Computed properties of CuVAsO6 (Cc)

This crystal was derived from NiVBiO6 (Cc; itself made from MnV2O6 by substitution) by replacing Bi by As, then replacing Ni by Cu.

How was it computed?
The DFT code relaxed the cell in PBEsol, with the DFT code's soft PAW datasets, plane waves to 420 eV, Gaussian smearing of 0.02 eV. A copy was also relaxed with the machine-learned potential SevenNet-l3i5.

Computing times, on virtual CPUs of a shared Intel Xeon (Granite Rapids) server
Method | k-points | One run
PBEsol | 4×4×5 | 84 s on 8 CPUs
r2SCAN+rVV10 | 4×4×5 | 4.5 min on 4 CPUs
HSE06 | 2×2×3 | 16 min on 2 CPUs
SevenNet-l3i5 | n/a | 1.3 s on 1 CPU
One run is the wall time to compute the 18-atom cell from scratch, at fixed geometry with those k-points, plus any analysis of its bands, orbitals and charges, which differs between methods.

A machine-learned potential finds that this structure, once disturbed, distorts and gains at least 8 meV per atom. PBEsol often misses the gap of magnetic compounds like this one. The spins were started parallel, and another order may lie lower.

Where are the atoms?
{"space_group": "Cc (No. 9)", "abc_angstrom": [9.998, 8.937, 5.505], "angles": [90, 109.64, 90], "sites": [["O", "4a", 0.1083, 0.072, 0.6402], ["O", "4a", 0.3496, 0.7324, 0.2953], ["O", "4a", 0.3636, 0.0019, 0.5376], ["O", "4a", 0.1534, 0.2322, 0.2458], ["O", "4a", 0.1408, 0.5214, 0.432], ["O", "4a", 0.3893, 0.4224, 0.3634], ["V", "4a", 0.2099, 0.4061, 0.2436], ["Cu", "4a", 0.4986, 0.5953, 0.2508], ["As", "4a", 0.2865, 0.0951, 0.7413]]}

What does the calculation predict?
Property | Method and value
Formation energy (eV/atom) | PBEsol gives −1.462
Spin moment per atom (μB) | PBEsol gives 0.11
Volume per atom (Å³) | PBEsol gives 12.87, SevenNet-l3i5 gives 13.56
Bulk modulus (GPa) | SevenNet-l3i5 gives 53

It has no band gap in PBEsol.

What is known of its stability?
At 0 K, SevenNet-l3i5 finds no imaginary vibration at the zone centre.